Crystal record: Zr5SnN6 (C2/m)

Zr5SnN6 was built from Ti5SnN6 (C2/m; itself made from TiN by substitution) by replacing Ti by Zr.

Structure relaxed by PBEsol in the program VASP. Relaxed separately: the machine-learned potential PET-OMat-S.

Computing times, on virtual CPUs of a shared server
Method | k-points | One run
PBEsol (VASP) | 7×7×6 | 2.5 min on 6 CPUs
r2SCAN (VASP) | 7×7×6 | 4 min on 8 CPUs
PET-OMat-S | n/a | under 1 s on 1 CPU
One run is the wall time to compute the 12-atom cell from scratch, at fixed geometry with those k-points, plus any analysis of its bands, orbitals and charges, which differs between methods.

The density of states is a broadened average over interpolated bands, and can be 20% or more from the value at the Fermi level itself.

The crystal is monoclinic, C2/m (No. 12), with a = 5.636 Å, b = 9.759 Å, c = 5.669 Å, β = 109.3°. Its sites are N 8j (0.245, 0.168, 0.242), 4i (0.753, 0, 0.247); Zr 2a (0, 0, 0), 4h (0, 0.167, 1/2), 4g (0, 0.337, 0); Sn 2d (0, 1/2, 1/2).

Formation energy (eV/atom): PBEsol gives −1.448, PET-OMat-S gives −1.310
Volume per atom (Å³): PBEsol gives 12.26, PET-OMat-S gives 12.81
Bulk modulus (GPa): PET-OMat-S gives 189
Density of states within 0.4 eV of E_F (states/eV per atom): PBEsol gives 0.34

It has no band gap in PBEsol, and the states at the Fermi level are mainly Zr d and N p.

At 0 K, PET-OMat-S finds no imaginary vibration at the zone centre.